Magnetic moments of Zr3Fe3B (Fd-3m)

The starting structure is that of Ti3Zn3C (Fd-3m), with Zn replaced by Fe, C replaced by B, and Ti replaced by Zr.

VASP relaxed the atoms and the lattice in PBE, with PBE PAW potentials (B, Fe_pv, Zr_sv), a 520 eV cutoff, Gaussian smearing of 0.1 eV and 4×4×4 k-points along the computed cell's own vectors. The spins are collinear and spin–orbit coupling is left out, so no moment has an orbital part. An atom's moment is the part within a sphere round it, so the atoms' moments needn't add up to the cell's. In a test, such moments on V to Ni lay typically 0.2 to 0.4 μB from measured ordered moments. In a test, a search of spin orders like the one below ended with antiparallel spins for three in four known antiferromagnets, and with parallel ones for seven in eight ferromagnets.

Computing times, on virtual CPUs of a shared Intel Xeon server
Method | k-points | Work | Runs | Total CPU time
PBE (VASP) | 4×4×4 | 1 cell of 28 atoms, relaxed | 5 | 10 h
A total includes any relaxation, mostly from another method's geometry, and further runs for band edges, spin states, other properties or references, whose cells and meshes can differ.

The PBE formation energy is against the pure elements, each relaxed by the same method, and has no fitted corrections. In a test on known compounds, such values lay typically 0.05 eV per atom from measured enthalpies, and over 0.18 in one case of ten. It doesn't show whether the crystal is stable against other compounds.

The crystal is cubic (Fd-3m). Its 28-atom cell in fractional coordinates:
a, b, c = 8.563, 8.563, 8.563 Å; α, β, γ = 60°, 60°, 60°
B 0.625 0.625 0.125
B 0.625 0.125 0.625
B 0.125 0.625 0.625
B 0.625 0.625 0.625
Fe 0.3242 0.3242 0.0273
Fe 0.3242 0.0273 0.3242
Fe 0.0273 0.3242 0.3242
Fe 0.3242 0.3242 0.3242
Fe 0.9258 0.9258 0.2227
Fe 0.9258 0.2227 0.9258
Fe 0.2227 0.9258 0.9258
Fe 0.9258 0.9258 0.9258
Fe 0.125 0.125 0.625
Fe 0.125 0.625 0.125
Fe 0.625 0.125 0.125
Fe 0.125 0.125 0.125
Zr 0.9551 0.9551 0.5449
Zr 0.5449 0.9551 0.5449
Zr 0.9551 0.5449 0.5449
Zr 0.5449 0.5449 0.9551
Zr 0.9551 0.5449 0.9551
Zr 0.5449 0.9551 0.9551
Zr 0.2949 0.2949 0.7051
Zr 0.7051 0.2949 0.7051
Zr 0.2949 0.7051 0.7051
Zr 0.7051 0.7051 0.2949
Zr 0.2949 0.7051 0.2949
Zr 0.7051 0.2949 0.2949

Spin moments in μB, in the same order of atoms:
PBE: 0.07 0.07 0.07 0.07 2.25 2.25 2.25 2.25 2.25 2.25 2.25 2.25 2.19 2.19 2.19 2.19 −0.29 −0.29 −0.29 −0.29 −0.29 −0.29 −0.29 −0.29 −0.29 −0.29 −0.29 −0.29

Net spin moment of the 28-atom cell: PBE gives 20.45 μB
Formation energy: PBE gives −0.221 eV/atom
Volume: PBE gives 15.86 Å³ per atom

In PBE the state given has parallel spins, and no gap or one of under 0.1 eV. Its spins started with sizes of 3 μB on Fe. The crystal was first relaxed from a start with parallel spins, and two other patterns of signs were then tried at that geometry. The first state is the one given. The nearest other had antiparallel spins that cancel, and lay 95 meV per atom of Fe above it. An order that wasn't tried may lie lower. The relaxation kept the symmetry of the atoms and their starting spins. Any distortions of under 0.02 Å were then averaged out.